Computed properties of Zn7Se4S2Te (Cm)

This crystal was built from Zn7Se6Te (Imm2; itself made from ZnSe by substitution) by replacing 33.3% of the Se by S in an ordered pattern.

Our DFT code relaxed the cell in HSE06, with our DFT code's soft PAW datasets, plane waves to 420 eV, Gaussian smearing of 0.02 eV, and energies, forces and stresses corrected to twice the k-points along each axis by r2SCAN's change. A copy was also relaxed with r2SCAN (our DFT code).

Computing times, on virtual CPUs of a shared AMD EPYC server
Method | k-points | One run
HSE06 (our DFT code) | 3×3×3 | 98 s on 2 CPUs
r2SCAN (our DFT code) | 6×6×6 | 5 min on 2 CPUs
r2SCAN+D3(BJ)-ATM (our DFT code) | 6×6×6 | 78 s on 2 CPUs
One run is the wall time to compute the 14-atom cell from scratch, at fixed geometry with those k-points, plus any analysis of its bands, orbitals and charges, which differs between methods. Semilocal runs correct the energies, forces and stresses of HSE06 (our DFT code) for a coarse k-mesh, and a single run's time leaves them out.

Spin-orbit coupling is left out of the properties listed below, though the crystal holds Te. The formation energy's elemental references include the S8 molecule. The HSE06 k-mesh is coarse, which can put its gap about 0.1 eV off.

data_Zn7Se4S2Te
_symmetry_space_group_name_H-M 'Cm'
_symmetry_Int_Tables_number 8
_cell_length_a 28.731
_cell_length_b 4.023
_cell_length_c 5.672
_cell_angle_alpha 90
_cell_angle_beta 101.37
_cell_angle_gamma 90
loop_
_atom_site_label
_atom_site_fract_x
_atom_site_fract_y
_atom_site_fract_z
Zn1 0.6416 0 0.6433
Zn2 0.0756 0 0.0547
Zn3 0.5029 0 0.5408
Zn4 0.9208 0 0.9209
Zn5 0.3566 0 0.3354
Zn6 0.7869 0 0.7892
Zn7 0.2156 0 0.2172
Se1 0.1438 0 0.3939
S1 0.5746 0 0.8272
Se2 0.4256 0 0.6746
S2 0.8544 0 0.1047
Se3 0.2874 0 0.5362
Se4 0.7144 0 0.9633
Te1 0.9998 0 0.2486

Property | HSE06 | r2SCAN
Band gap (eV) | 1.90 | 1.45
Formation energy (eV/atom) | −0.847 | −0.830
Volume per atom (Å³) | 22.96 | 22.54

In HSE06 the gap is direct. OptB88-vdW in the program VASP disagrees on the band gap, giving 0.77 eV. PBEsol in our DFT code disagrees on the band gap, giving 0.88 eV.

At 0 K, HSE06 finds no imaginary vibration at the zone centre. Its HSE06 energy of mixing from Zn7Se6Te and Zn7S6Te in the Imm2 structure is +3 meV/atom.